Relaxed structures: HfAg5

Biaxial strain was applied to HfAg5 in the (001) plane. Positive strain is tensile. The atoms and the rest of the lattice relaxed, so that the only stress is the imposed one.

HfAg5 (P4/mmm), relaxed in r2SCAN (our DFT code):
{"group": "P4/mmm", "cell": {"a": 2.961, "c": 12.298}, "sites": [["Ag", "1d", 0.5, 0.5, 0.5], ["Ag", "2g", 0, 0, 0.3381], ["Ag", "2h", 0.5, 0.5, 0.1746], ["Hf", "1a", 0, 0, 0]]}

HfAg5 (P4/mmm), relaxed in r2SCAN+SOC (our DFT code):
{"group": "P4/mmm", "cell": {"a": 2.96, "c": 12.283}, "sites": [["Ag", "1d", 0.5, 0.5, 0.5], ["Ag", "2g", 0, 0, 0.3381], ["Ag", "2h", 0.5, 0.5, 0.1745], ["Hf", "1a", 0, 0, 0]]}

HfAg5 (P4/mmm), relaxed in mBEEF (VASP):
{"group": "P4/mmm", "cell": {"a": 2.944, "c": 12.422}, "sites": [["Ag", "1d", 0.5, 0.5, 0.5], ["Ag", "2g", 0, 0, 0.3367], ["Ag", "2h", 0.5, 0.5, 0.1713], ["Hf", "1a", 0, 0, 0]]}

HfAg5 (P4/mmm), relaxed in HSEsol (our DFT code):
{"group": "P4/mmm", "cell": {"a": 2.929, "c": 12.297}, "sites": [["Ag", "1d", 0.5, 0.5, 0.5], ["Ag", "2g", 0, 0, 0.338], ["Ag", "2h", 0.5, 0.5, 0.1748], ["Hf", "1a", 0, 0, 0]]}

HfAg5 (P4/mmm), relaxed in HSE06 (our DFT code):
{"group": "P4/mmm", "cell": {"a": 2.971, "c": 12.519}, "sites": [["Ag", "1d", 0.5, 0.5, 0.5], ["Ag", "2g", 0, 0, 0.3372], ["Ag", "2h", 0.5, 0.5, 0.1733], ["Hf", "1a", 0, 0, 0]]}

HfAg5 (P4/mmm), relaxed in optB88-vdW (CP2K):
{"group": "P4/mmm", "cell": {"a": 2.996, "c": 12.526}, "sites": [["Ag", "1d", 0.5, 0.5, 0.5], ["Ag", "2g", 0, 0, 0.3368], ["Ag", "2h", 0.5, 0.5, 0.1721], ["Hf", "1a", 0, 0, 0]]}

HfAg5 (P4/mmm), -1% biaxial strain in the (001) plane, relaxed in r2SCAN (our DFT code):
{"group": "P4/mmm", "cell": {"a": 2.932, "c": 12.463}, "sites": [["Ag", "1d", 0.5, 0.5, 0.5], ["Ag", "2g", 0, 0, 0.3379], ["Ag", "2h", 0.5, 0.5, 0.1742], ["Hf", "1a", 0, 0, 0]]}

HfAg5 (P4/mmm), -1% biaxial strain in the (001) plane, relaxed in PBEsol (our DFT code):
{"group": "P4/mmm", "cell": {"a": 2.9, "c": 12.291}, "sites": [["Ag", "1d", 0.5, 0.5, 0.5], ["Ag", "2g", 0, 0, 0.3381], ["Ag", "2h", 0.5, 0.5, 0.1746], ["Hf", "1a", 0, 0, 0]]}

HfAg5 (P4/mmm), -1% biaxial strain in the (001) plane, relaxed in r2SCAN+SOC (our DFT code):
{"group": "P4/mmm", "cell": {"a": 2.93, "c": 12.452}, "sites": [["Ag", "1d", 0.5, 0.5, 0.5], ["Ag", "2g", 0, 0, 0.3379], ["Ag", "2h", 0.5, 0.5, 0.174], ["Hf", "1a", 0, 0, 0]]}

HfAg5 (P4/mmm), -1% biaxial strain in the (001) plane, relaxed in mBEEF (VASP):
{"group": "P4/mmm", "cell": {"a": 2.913, "c": 12.589}, "sites": [["Ag", "1d", 0.5, 0.5, 0.5], ["Ag", "2g", 0, 0, 0.3363], ["Ag", "2h", 0.5, 0.5, 0.1708], ["Hf", "1a", 0, 0, 0]]}

HfAg5 (P4/mmm), -1% biaxial strain in the (001) plane, relaxed in HSEsol (our DFT code):
{"group": "P4/mmm", "cell": {"a": 2.901, "c": 12.455}, "sites": [["Ag", "1d", 0.5, 0.5, 0.5], ["Ag", "2g", 0, 0, 0.3378], ["Ag", "2h", 0.5, 0.5, 0.1745], ["Hf", "1a", 0, 0, 0]]}

HfAg5 (P4/mmm), -1% biaxial strain in the (001) plane, relaxed in HSE06 (our DFT code):
{"group": "P4/mmm", "cell": {"a": 2.942, "c": 12.673}, "sites": [["Ag", "1d", 0.5, 0.5, 0.5], ["Ag", "2g", 0, 0, 0.3372], ["Ag", "2h", 0.5, 0.5, 0.173], ["Hf", "1a", 0, 0, 0]]}

HfAg5 (P4/mmm), -1% biaxial strain in the (001) plane, relaxed in optB88-vdW (CP2K):
{"group": "P4/mmm", "cell": {"a": 2.968, "c": 12.689}, "sites": [["Ag", "1d", 0.5, 0.5, 0.5], ["Ag", "2g", 0, 0, 0.3367], ["Ag", "2h", 0.5, 0.5, 0.1718], ["Hf", "1a", 0, 0, 0]]}

HfAg5 (P4/mmm), +1% biaxial strain in the (001) plane, relaxed in r2SCAN (our DFT code):
{"group": "P4/mmm", "cell": {"a": 2.991, "c": 12.115}, "sites": [["Ag", "1d", 0.5, 0.5, 0.5], ["Ag", "2g", 0, 0, 0.3385], ["Ag", "2h", 0.5, 0.5, 0.1752], ["Hf", "1a", 0, 0, 0]]}

HfAg5 (P4/mmm), +1% biaxial strain in the (001) plane, relaxed in PBEsol (our DFT code):
{"group": "P4/mmm", "cell": {"a": 2.959, "c": 11.943}, "sites": [["Ag", "1d", 0.5, 0.5, 0.5], ["Ag", "2g", 0, 0, 0.3386], ["Ag", "2h", 0.5, 0.5, 0.1756], ["Hf", "1a", 0, 0, 0]]}

HfAg5 (P4/mmm), +1% biaxial strain in the (001) plane, relaxed in r2SCAN+SOC (our DFT code):
{"group": "P4/mmm", "cell": {"a": 2.99, "c": 12.1}, "sites": [["Ag", "1d", 0.5, 0.5, 0.5], ["Ag", "2g", 0, 0, 0.3385], ["Ag", "2h", 0.5, 0.5, 0.1751], ["Hf", "1a", 0, 0, 0]]}

HfAg5 (P4/mmm), +1% biaxial strain in the (001) plane, relaxed in mBEEF (VASP):
{"group": "P4/mmm", "cell": {"a": 2.972, "c": 12.252}, "sites": [["Ag", "1d", 0.5, 0.5, 0.5], ["Ag", "2g", 0, 0, 0.3372], ["Ag", "2h", 0.5, 0.5, 0.172], ["Hf", "1a", 0, 0, 0]]}

HfAg5 (P4/mmm), +1% biaxial strain in the (001) plane, relaxed in HSEsol (our DFT code):
{"group": "P4/mmm", "cell": {"a": 2.959, "c": 12.123}, "sites": [["Ag", "1d", 0.5, 0.5, 0.5], ["Ag", "2g", 0, 0, 0.3382], ["Ag", "2h", 0.5, 0.5, 0.1753], ["Hf", "1a", 0, 0, 0]]}

HfAg5 (P4/mmm), +1% biaxial strain in the (001) plane, relaxed in HSE06 (our DFT code):
{"group": "P4/mmm", "cell": {"a": 3.001, "c": 12.345}, "sites": [["Ag", "1d", 0.5, 0.5, 0.5], ["Ag", "2g", 0, 0, 0.3374], ["Ag", "2h", 0.5, 0.5, 0.1738], ["Hf", "1a", 0, 0, 0]]}

HfAg5 (P4/mmm), +1% biaxial strain in the (001) plane, relaxed in optB88-vdW (CP2K):
{"group": "P4/mmm", "cell": {"a": 3.028, "c": 12.341}, "sites": [["Ag", "1d", 0.5, 0.5, 0.5], ["Ag", "2g", 0, 0, 0.337], ["Ag", "2h", 0.5, 0.5, 0.1725], ["Hf", "1a", 0, 0, 0]]}

HfAg5 (P4/mmm), +2% biaxial strain in the (001) plane, relaxed in r2SCAN (our DFT code) (doubtful):
{"group": "P4/mmm", "cell": {"a": 3.02, "c": 11.92}, "sites": [["Ag", "1d", 0.5, 0.5, 0.5], ["Ag", "2g", 0, 0, 0.3389], ["Ag", "2h", 0.5, 0.5, 0.1758], ["Hf", "1a", 0, 0, 0]]}

HfAg5 (P4/mmm), +2% biaxial strain in the (001) plane, relaxed in PBEsol (our DFT code):
{"group": "P4/mmm", "cell": {"a": 2.988, "c": 11.753}, "sites": [["Ag", "1d", 0.5, 0.5, 0.5], ["Ag", "2g", 0, 0, 0.339], ["Ag", "2h", 0.5, 0.5, 0.1762], ["Hf", "1a", 0, 0, 0]]}

HfAg5 (P4/mmm), +2% biaxial strain in the (001) plane, relaxed in r2SCAN+SOC (our DFT code):
{"group": "P4/mmm", "cell": {"a": 3.019, "c": 11.905}, "sites": [["Ag", "1d", 0.5, 0.5, 0.5], ["Ag", "2g", 0, 0, 0.3388], ["Ag", "2h", 0.5, 0.5, 0.1756], ["Hf", "1a", 0, 0, 0]]}

HfAg5 (P4/mmm), +2% biaxial strain in the (001) plane, relaxed in mBEEF (VASP):
{"group": "P4/mmm", "cell": {"a": 3.001, "c": 12.056}, "sites": [["Ag", "1d", 0.5, 0.5, 0.5], ["Ag", "2g", 0, 0, 0.3373], ["Ag", "2h", 0.5, 0.5, 0.1724], ["Hf", "1a", 0, 0, 0]]}

HfAg5 (P4/mmm), +2% biaxial strain in the (001) plane, relaxed in HSEsol (our DFT code):
{"group": "P4/mmm", "cell": {"a": 2.989, "c": 11.909}, "sites": [["Ag", "1d", 0.5, 0.5, 0.5], ["Ag", "2g", 0, 0, 0.3384], ["Ag", "2h", 0.5, 0.5, 0.1759], ["Hf", "1a", 0, 0, 0]]}

HfAg5 (P4/mmm), +2% biaxial strain in the (001) plane, relaxed in HSE06 (our DFT code):
{"group": "P4/mmm", "cell": {"a": 3.031, "c": 12.146}, "sites": [["Ag", "1d", 0.5, 0.5, 0.5], ["Ag", "2g", 0, 0, 0.3376], ["Ag", "2h", 0.5, 0.5, 0.1743], ["Hf", "1a", 0, 0, 0]]}

HfAg5 (P4/mmm), +2% biaxial strain in the (001) plane, relaxed in optB88-vdW (CP2K):
{"group": "P4/mmm", "cell": {"a": 3.058, "c": 12.149}, "sites": [["Ag", "1d", 0.5, 0.5, 0.5], ["Ag", "2g", 0, 0, 0.3374], ["Ag", "2h", 0.5, 0.5, 0.1729], ["Hf", "1a", 0, 0, 0]]}

HfAg5 (P4/mmm), +2% biaxial strain in the (001) plane, other dimensions held, relaxed in r2SCAN (our DFT code):
{"group": "P4/mmm", "cell": {"a": 3.02, "c": 12.292}, "sites": [["Ag", "1d", 0.5, 0.5, 0.5], ["Ag", "2g", 0, 0, 0.3382], ["Ag", "2h", 0.5, 0.5, 0.1743], ["Hf", "1a", 0, 0, 0]]}

HfAg5 (P4/mmm), +2% biaxial strain in the (001) plane, other dimensions held, relaxed in PBEsol (our DFT code):
{"group": "P4/mmm", "cell": {"a": 2.988, "c": 12.122}, "sites": [["Ag", "1d", 0.5, 0.5, 0.5], ["Ag", "2g", 0, 0, 0.3384], ["Ag", "2h", 0.5, 0.5, 0.1748], ["Hf", "1a", 0, 0, 0]]}

HfAg5 (P4/mmm), +2% biaxial strain in the (001) plane, other dimensions held, relaxed in r2SCAN+SOC (our DFT code):
{"group": "P4/mmm", "cell": {"a": 3.019, "c": 12.283}, "sites": [["Ag", "1d", 0.5, 0.5, 0.5], ["Ag", "2g", 0, 0, 0.3382], ["Ag", "2h", 0.5, 0.5, 0.1741], ["Hf", "1a", 0, 0, 0]]}

HfAg5 (P4/mmm), +2% biaxial strain in the (001) plane, other dimensions held, relaxed in mBEEF (VASP):
{"group": "P4/mmm", "cell": {"a": 3.001, "c": 12.434}, "sites": [["Ag", "1d", 0.5, 0.5, 0.5], ["Ag", "2g", 0, 0, 0.3365], ["Ag", "2h", 0.5, 0.5, 0.1702], ["Hf", "1a", 0, 0, 0]]}

HfAg5 (P4/mmm), +2% biaxial strain in the (001) plane, other dimensions held, relaxed in HSEsol (our DFT code):
{"group": "P4/mmm", "cell": {"a": 2.989, "c": 12.287}, "sites": [["Ag", "1d", 0.5, 0.5, 0.5], ["Ag", "2g", 0, 0, 0.3378], ["Ag", "2h", 0.5, 0.5, 0.1744], ["Hf", "1a", 0, 0, 0]]}

HfAg5 (P4/mmm), +2% biaxial strain in the (001) plane, other dimensions held, relaxed in HSE06 (our DFT code):
{"group": "P4/mmm", "cell": {"a": 3.031, "c": 12.515}, "sites": [["Ag", "1d", 0.5, 0.5, 0.5], ["Ag", "2g", 0, 0, 0.3369], ["Ag", "2h", 0.5, 0.5, 0.1726], ["Hf", "1a", 0, 0, 0]]}

HfAg5 (P4/mmm), +2% biaxial strain in the (001) plane, other dimensions held, relaxed in optB88-vdW (CP2K):
{"group": "P4/mmm", "cell": {"a": 3.058, "c": 12.516}, "sites": [["Ag", "1d", 0.5, 0.5, 0.5], ["Ag", "2g", 0, 0, 0.3367], ["Ag", "2h", 0.5, 0.5, 0.1715], ["Hf", "1a", 0, 0, 0]]}
